Relaxed structures: Ir3Ni

In Ir3Ni, a fraction x of the Ni atoms was replaced by Ru. Every composition used one cell of 16 atoms with 4 of these sites, and the atoms and the lattice relaxed.

Ir3Ni (Fmmm), relaxed in r2SCAN (VASP):
{"group": "Fmmm", "cell": {"a": 5.321, "b": 5.323, "c": 7.598}, "sites": [["Ir", "4b", 0, 0, 0.5], ["Ir", "8f", 0.25, 0.25, 0.25], ["Ni", "4a", 0, 0, 0]]}

Ir3Ni (Fmmm), relaxed in PBEsol (VASP):
{"group": "Fmmm", "cell": {"a": 5.296, "b": 5.297, "c": 7.558}, "sites": [["Ir", "4b", 0, 0, 0.5], ["Ir", "8f", 0.25, 0.25, 0.25], ["Ni", "4a", 0, 0, 0]]}

Ir12Ni3Ru (Immm), relaxed in PBEsol (VASP):
{"group": "Immm", "cell": {"a": 5.33, "b": 7.545, "c": 10.685}, "sites": [["Ir", "2b", 0, 0.5, 0.5], ["Ir", "2d", 0, 0.5, 0], ["Ir", "4i", 0, 0, 0.2468], ["Ir", "16o", 0.2479, 0.2491, 0.3745], ["Ni", "2c", 0, 0, 0.5], ["Ni", "4j", 0, 0.5, 0.2487], ["Ru", "2a", 0, 0, 0]]}

Ir6NiRu (Cmmm), relaxed in PBEsol (VASP):
{"group": "Cmmm", "cell": {"a": 5.363, "b": 7.571, "c": 5.356}, "sites": [["Ir", "2b", 0, 0.5, 0], ["Ir", "2d", 0, 0, 0.5], ["Ir", "8m", 0.25, 0.25, 0.2511], ["Ni", "2c", 0, 0.5, 0.5], ["Ru", "2a", 0, 0, 0]]}

Ir12NiRu3 (Immm), relaxed in PBEsol (VASP):
{"group": "Immm", "cell": {"a": 5.376, "b": 7.594, "c": 10.771}, "sites": [["Ir", "2a", 0, 0, 0], ["Ir", "2c", 0, 0, 0.5], ["Ir", "4j", 0, 0.5, 0.2463], ["Ir", "16o", 0.2497, 0.2509, 0.375], ["Ni", "2b", 0, 0.5, 0.5], ["Ru", "2d", 0, 0.5, 0], ["Ru", "4i", 0, 0, 0.2487]]}

Ir3Ru (Fmmm), relaxed in r2SCAN (VASP):
{"group": "Fmmm", "cell": {"a": 5.42, "b": 5.424, "c": 7.672}, "sites": [["Ir", "4b", 0, 0, 0.5], ["Ir", "8f", 0.25, 0.25, 0.25], ["Ru", "4a", 0, 0, 0]]}
